Relaxed structures: BaTe

Hydrostatic pressure was applied to BaTe. The atoms and the lattice relaxed at each pressure.

BaTe (Pm-3m), relaxed in r2SCAN (VASP):
{"group": "Pm-3m", "cell": {"a": 4.242}, "sites": [["Ba", "1a", 0, 0, 0], ["Te", "1b", 0.5, 0.5, 0.5]]}

BaTe (Pm-3m), relaxed in PBEsol (VASP):
{"group": "Pm-3m", "cell": {"a": 4.162}, "sites": [["Ba", "1a", 0, 0, 0], ["Te", "1b", 0.5, 0.5, 0.5]]}

BaTe (Pm-3m), relaxed in WC (Quantum ESPRESSO):
{"group": "Pm-3m", "cell": {"a": 4.175}, "sites": [["Ba", "1a", 0, 0, 0], ["Te", "1b", 0.5, 0.5, 0.5]]}

BaTe (Pm-3m), relaxed in r2SCAN+D3(BJ) (GPAW):
{"group": "Pm-3m", "cell": {"a": 4.222}, "sites": [["Ba", "1a", 0, 0, 0], ["Te", "1b", 0.5, 0.5, 0.5]]}

BaTe (Pm-3m), relaxed in r2SCANh (VASP):
{"group": "Pm-3m", "cell": {"a": 4.236}, "sites": [["Ba", "1a", 0, 0, 0], ["Te", "1b", 0.5, 0.5, 0.5]]}

BaTe (Pm-3m), relaxed in PBEsol+D3(BJ) (SIESTA):
{"group": "Pm-3m", "cell": {"a": 4.112}, "sites": [["Ba", "1a", 0, 0, 0], ["Te", "1b", 0.5, 0.5, 0.5]]}

BaTe (Pm-3m), at 1.5 GPa, relaxed in r2SCAN (VASP):
{"group": "Pm-3m", "cell": {"a": 4.185}, "sites": [["Ba", "1a", 0, 0, 0], ["Te", "1b", 0.5, 0.5, 0.5]]}

BaTe (Pm-3m), at 1.5 GPa, relaxed in PBEsol (VASP):
{"group": "Pm-3m", "cell": {"a": 4.11}, "sites": [["Ba", "1a", 0, 0, 0], ["Te", "1b", 0.5, 0.5, 0.5]]}

BaTe (Pm-3m), at 1.5 GPa, relaxed in WC (Quantum ESPRESSO):
{"group": "Pm-3m", "cell": {"a": 4.123}, "sites": [["Ba", "1a", 0, 0, 0], ["Te", "1b", 0.5, 0.5, 0.5]]}

BaTe (Pm-3m), at 1.5 GPa, relaxed in r2SCAN+D3(BJ) (GPAW):
{"group": "Pm-3m", "cell": {"a": 4.169}, "sites": [["Ba", "1a", 0, 0, 0], ["Te", "1b", 0.5, 0.5, 0.5]]}

BaTe (Pm-3m), at 1.5 GPa, relaxed in HSE06 (VASP):
{"group": "Pm-3m", "cell": {"a": 4.167}, "sites": [["Ba", "1a", 0, 0, 0], ["Te", "1b", 0.5, 0.5, 0.5]]}

BaTe (Pm-3m), at 1.5 GPa, relaxed in r2SCANh (VASP):
{"group": "Pm-3m", "cell": {"a": 4.181}, "sites": [["Ba", "1a", 0, 0, 0], ["Te", "1b", 0.5, 0.5, 0.5]]}

BaTe (Pm-3m), at 1.5 GPa, relaxed in PBEsol+D3(BJ) (SIESTA):
{"group": "Pm-3m", "cell": {"a": 4.068}, "sites": [["Ba", "1a", 0, 0, 0], ["Te", "1b", 0.5, 0.5, 0.5]]}

BaTe (Pm-3m), at 3 GPa, relaxed in r2SCAN (VASP):
{"group": "Pm-3m", "cell": {"a": 4.138}, "sites": [["Ba", "1a", 0, 0, 0], ["Te", "1b", 0.5, 0.5, 0.5]]}

BaTe (Pm-3m), at 3 GPa, relaxed in PBEsol (VASP):
{"group": "Pm-3m", "cell": {"a": 4.065}, "sites": [["Ba", "1a", 0, 0, 0], ["Te", "1b", 0.5, 0.5, 0.5]]}

BaTe (Pm-3m), at 3 GPa, relaxed in WC (Quantum ESPRESSO):
{"group": "Pm-3m", "cell": {"a": 4.078}, "sites": [["Ba", "1a", 0, 0, 0], ["Te", "1b", 0.5, 0.5, 0.5]]}

BaTe (Pm-3m), at 3 GPa, relaxed in r2SCAN+D3(BJ) (GPAW):
{"group": "Pm-3m", "cell": {"a": 4.123}, "sites": [["Ba", "1a", 0, 0, 0], ["Te", "1b", 0.5, 0.5, 0.5]]}

BaTe (Pm-3m), at 3 GPa, relaxed in HSE06 (VASP):
{"group": "Pm-3m", "cell": {"a": 4.119}, "sites": [["Ba", "1a", 0, 0, 0], ["Te", "1b", 0.5, 0.5, 0.5]]}

BaTe (Pm-3m), at 3 GPa, relaxed in r2SCANh (VASP):
{"group": "Pm-3m", "cell": {"a": 4.134}, "sites": [["Ba", "1a", 0, 0, 0], ["Te", "1b", 0.5, 0.5, 0.5]]}

BaTe (Pm-3m), at 3 GPa, relaxed in PBEsol+D3(BJ) (SIESTA):
{"group": "Pm-3m", "cell": {"a": 4.027}, "sites": [["Ba", "1a", 0, 0, 0], ["Te", "1b", 0.5, 0.5, 0.5]]}

BaTe (Pm-3m), at 6 GPa, relaxed in r2SCAN (VASP):
{"group": "Pm-3m", "cell": {"a": 4.059}, "sites": [["Ba", "1a", 0, 0, 0], ["Te", "1b", 0.5, 0.5, 0.5]]}

BaTe (Pm-3m), at 6 GPa, relaxed in PBEsol (VASP):
{"group": "Pm-3m", "cell": {"a": 3.991}, "sites": [["Ba", "1a", 0, 0, 0], ["Te", "1b", 0.5, 0.5, 0.5]]}

BaTe (Pm-3m), at 6 GPa, relaxed in WC (Quantum ESPRESSO):
{"group": "Pm-3m", "cell": {"a": 4.005}, "sites": [["Ba", "1a", 0, 0, 0], ["Te", "1b", 0.5, 0.5, 0.5]]}

BaTe (Pm-3m), at 6 GPa, relaxed in r2SCAN+D3(BJ) (GPAW):
{"group": "Pm-3m", "cell": {"a": 4.048}, "sites": [["Ba", "1a", 0, 0, 0], ["Te", "1b", 0.5, 0.5, 0.5]]}

BaTe (Pm-3m), at 6 GPa, relaxed in HSE06 (VASP):
{"group": "Pm-3m", "cell": {"a": 4.041}, "sites": [["Ba", "1a", 0, 0, 0], ["Te", "1b", 0.5, 0.5, 0.5]]}

BaTe (Pm-3m), at 6 GPa, relaxed in r2SCANh (VASP):
{"group": "Pm-3m", "cell": {"a": 4.056}, "sites": [["Ba", "1a", 0, 0, 0], ["Te", "1b", 0.5, 0.5, 0.5]]}

BaTe (Pm-3m), at 6 GPa, relaxed in PBEsol+D3(BJ) (SIESTA):
{"group": "Pm-3m", "cell": {"a": 3.962}, "sites": [["Ba", "1a", 0, 0, 0], ["Te", "1b", 0.5, 0.5, 0.5]]}
